Relaxed structures: ZnO

In ZnO, every Zn atom was replaced by Mg or Cd. Each began in the structure of ZnO, and the atoms and the lattice relaxed within its symmetry.

MgO (P63mc), held on the lattice of ZnO, relaxed in LDA (CP2K):
{"group": "P6_3mc", "cell": {"a": 3.202, "c": 5.187}, "sites": [["Mg", "2b", "1/3", "2/3", 0], ["O", "2b", "1/3", "2/3", 0.3803]]}
